Relaxed structures: PbO2

The crystal structure of PbO2 was changed from Pnnm to anatase, Pnma, Pa-3 or fluorite. The composition was held, and the atoms and the lattice relaxed within each structure's symmetry.

PbO2 (Pnnm), relaxed in PBEsol (our DFT code):
{"group": "Pnnm", "cell": {"a": 4.984, "b": 5.008, "c": 3.41}, "sites": [["O", "4g", 0.1999, 0.8152, 0.5], ["Pb", "2a", 0, 0, 0]]}

PbO2 (Pnnm), relaxed in LDA (Quantum ESPRESSO):
{"group": "Pnnm", "cell": {"a": 4.921, "b": 4.943, "c": 3.387}, "sites": [["O", "4g", 0.2004, 0.8151, 0.5], ["Pb", "2a", 0, 0, 0]]}

PbO2 (I41/amd), relaxed in PBEsol (our DFT code):
{"group": "I4_1/amd", "origin": 2, "cell": {"a": 4.239, "c": 10.777}, "sites": [["O", "8e", 0, 0.25, 0.0765], ["Pb", "4a", 0, 0.25, 0.875]]}

PbO2 (Pnma), relaxed in PBEsol (our DFT code):
{"group": "Pnma", "cell": {"a": 8.126, "b": 3.504, "c": 5.642}, "sites": [["O", "4c", 0.1104, 0.75, 0.8956], ["O", "4c", 0.1343, 0.75, 0.383], ["Pb", "4c", 0.1645, 0.25, 0.1493]]}

PbO2 (Pnma), relaxed in HSE06 (our DFT code):
{"group": "Pnma", "cell": {"a": 8.077, "b": 3.489, "c": 5.59}, "sites": [["O", "4c", 0.1088, 0.75, 0.8933], ["O", "4c", 0.1409, 0.75, 0.3771], ["Pb", "4c", 0.1636, 0.25, 0.1466]]}

PbO2 (Pa-3), relaxed in PBEsol (our DFT code):
{"group": "Pa-3", "cell": {"a": 5.376}, "sites": [["O", "8c", 0.164, 0.664, 0.836], ["Pb", "4a", 0, 0, 0]]}

PbO2 (Pa-3), relaxed in HSE06 (our DFT code):
{"group": "Pa-3", "cell": {"a": 5.329}, "sites": [["O", "8c", 0.1629, 0.6629, 0.8371], ["Pb", "4a", 0, 0, 0]]}

PbO2 (Pa-3), relaxed in CAM-B3LYP (VASP):
{"group": "Pa-3", "cell": {"a": 5.321}, "sites": [["O", "8c", 0.1622, 0.6622, 0.8378], ["Pb", "4a", 0, 0, 0]]}

PbO2 (Fm-3m), unstable to distortion according to a learned potential, relaxed in PBEsol (our DFT code):
{"group": "Fm-3m", "cell": {"a": 5.328}, "sites": [["O", "8c", 0.25, 0.25, 0.25], ["Pb", "4a", 0, 0, 0]]}

PbO2 (Fm-3m), unstable to distortion according to a learned potential, relaxed in LDA (Quantum ESPRESSO):
{"group": "Fm-3m", "cell": {"a": 5.272}, "sites": [["O", "8c", 0.25, 0.25, 0.25], ["Pb", "4a", 0, 0, 0]]}

PbO2 (Fm-3m), unstable to distortion according to a learned potential, relaxed in r2SCAN (our DFT code):
{"group": "Fm-3m", "cell": {"a": 5.319}, "sites": [["O", "8c", 0.25, 0.25, 0.25], ["Pb", "4a", 0, 0, 0]]}

PbO2 (Fm-3m), unstable to distortion according to a learned potential, relaxed in MS1 (VASP):
{"group": "Fm-3m", "cell": {"a": 5.36}, "sites": [["O", "8c", 0.25, 0.25, 0.25], ["Pb", "4a", 0, 0, 0]]}
